Magnetic moments of Na6Ti2MnF18 (P-3m1)

The starting structure is that of Na2TiF6 (P-3m1), with the Ti on one of its sites replaced by Mn.

Method
VASP relaxed the atoms and the lattice in PBE+U, with PBE PAW potentials (F, Na_pv, Ti_pv, Mn_pv), a 520 eV cutoff, Gaussian smearing of 0.05 eV, U = 3.9 eV on Mn d and 3×3×5 k-points along the computed cell's own vectors. r2SCAN was run once at that geometry, with no U, from the same starting spins. The spins are collinear and spin–orbit coupling is left out, so no moment has an orbital part. An atom's moment is the part within a sphere round it, so the atoms' moments needn't add up to the cell's. In a test, such moments on V to Ni lay typically 0.2 to 0.4 μB from measured ordered moments.

Computing times, on virtual CPUs of a shared Intel Xeon server
Method | k-points | Work | Runs | Total CPU time
PBE+U (VASP) | 3×3×5 | 1 cell of 27 atoms, relaxed | 2 | 50 min
r2SCAN (VASP) | 3×3×5 | 1 cell of 27 atoms, fixed geometry | 1 | 79 min
A total includes any relaxation, mostly from another method's geometry, and further runs for band edges, spin states, other properties or references, whose cells and meshes can differ.

The PBE+U formation energy is against the pure elements, each relaxed by the same method but with no U on Mn. It includes the fitted corrections of Wang et al. (2021) that the Materials Project uses: −0.462 eV for each F and −1.668 eV for each Mn. In a test on known compounds, such values lay typically 0.05 eV per atom from measured enthalpies, and over 0.18 in one case of ten. It doesn't show whether the crystal is stable against other compounds.

Structure
The crystal is trigonal (P-3m1). Its 27-atom cell in extended XYZ format, in Å:
27
Lattice="9.644 0 0 -4.822 8.3519 0 0 0 4.7153" pbc="T T T"
F 3.466 3.567 3.447
F 4.822 1.219 3.447
F 6.178 3.567 3.447
F -1.356 4.785 1.268
F 0 7.133 1.268
F 1.356 4.785 1.268
F 6.172 2.004 1.279
F 4.822 4.343 1.279
F 3.472 2.004 1.279
F -3.477 7.575 1.002
F 0 1.553 1.002
F 3.477 7.575 1.002
F 1.345 0.777 3.713
F 4.822 6.799 3.713
F 8.299 0.777 3.713
F -1.35 6.347 3.436
F 0 4.009 3.436
F 1.35 6.347 3.436
Na 1.644 2.847 0
Na -3.178 5.505 0
Na 6.356 0 0
Na 3.178 5.505 0
Na -1.644 2.847 0
Na 3.288 0 0
Ti 4.822 2.784 2.358
Ti 0 5.568 2.358
Mn 0 0 0

Spin moments in μB, in the same order of atoms:
PBE+U: 0.00 0.00 0.00 0.00 0.00 0.00 0.00 0.00 0.00 −0.01 −0.01 −0.01 −0.01 −0.01 −0.01 0.00 0.00 0.00 0.00 0.00 0.00 0.00 0.00 0.00 0.00 0.00 2.99
r2SCAN: 0.00 0.00 0.00 0.00 0.00 0.00 0.00 0.00 0.00 0.02 0.02 0.02 0.02 0.02 0.02 0.00 0.00 0.00 0.00 0.00 0.00 0.00 0.00 0.00 0.00 0.00 2.84

Results
Net spin moment of the 27-atom cell: PBE+U gives 3.00 μB, r2SCAN gives 3.00 μB
Formation energy: PBE+U gives −3.259 eV/atom
Volume: PBE+U gives 14.07 Å³ per atom

In PBE+U the state given has parallel spins, and a gap at the computed k-points. Its spins started with sizes of 0.6 μB on Ti and 5 μB on Mn. The crystal was relaxed from a start with parallel spins. No other order was tried, so the true one is left open. The relaxation kept the symmetry of the atoms and their starting spins. Any distortions of under 0.02 Å were then averaged out.